Relaxed structures: WRu2IrO8

One point defect at a time was put into WRu2IrO8: O vacancy (next to 1 Ir and 2 Ru); O vacancy (next to 2 Ru and 1 W). The perfect cell has 24 atoms. Its lattice was held, and the atoms relaxed.

WRu2IrO8 (Cmmm), relaxed in PBEsol (VASP):
{"group": "Cmmm", "cell": {"a": 6.431, "b": 6.557, "c": 6.095}, "sites": [["Ir", "2a", 0, 0, 0], ["O", "4g", 0.1945, 0.5, 0], ["O", "4h", 0.1976, 0.5, 0.5], ["O", "8n", 0, 0.1988, 0.2636], ["Ru", "4l", 0, 0.5, 0.2462], ["W", "2d", 0, 0, 0.5]]}

A neutral O vacancy (next to 1 Ir and 2 Ru) in WRu2IrO8 (Cmmm), 24-atom cell, relaxed in PBEsol (VASP):
{"group": "Imm2", "cell": {"a": 6.557, "b": 12.189, "c": 6.431}, "sites": [["Ir", "2a", 0, 0, 0.9994], ["Ir", "2b", 0, 0.5, 0.0766], ["O", "2a", 0, 0, 0.3107], ["O", "2a", 0, 0, 0.6931], ["O", "2b", 0, 0.5, 0.6804], ["O", "4d", 0, 0.2515, 0.3002], ["O", "4d", 0, 0.2614, 0.6923], ["O", "8e", 0.1931, 0.3709, 0.019], ["O", "8e", 0.2009, 0.1295, 0.9849], ["Ru", "4d", 0, 0.1253, 0.5014], ["Ru", "4d", 0, 0.3896, 0.4747], ["W", "4d", 0, 0.2464, 0.9907]]}

A neutral O vacancy (next to 2 Ru and 1 W) in WRu2IrO8 (Cmmm), 24-atom cell, relaxed in PBEsol (VASP):
{"group": "Imm2", "cell": {"a": 6.557, "b": 12.189, "c": 6.431}, "sites": [["Ir", "4d", 0, 0.2516, 0.9989], ["O", "2a", 0, 0, 0.3013], ["O", "2a", 0, 0, 0.6933], ["O", "2b", 0, 0.5, 0.7047], ["O", "4d", 0, 0.2527, 0.6917], ["O", "4d", 0, 0.2552, 0.3051], ["O", "8e", 0.1967, 0.1178, 0.9936], ["O", "8e", 0.2, 0.3829, 0.0096], ["Ru", "4d", 0, 0.1289, 0.4997], ["Ru", "4d", 0, 0.3831, 0.4906], ["W", "2a", 0, 0, 0.9971], ["W", "2b", 0, 0.5, 0.0164]]}
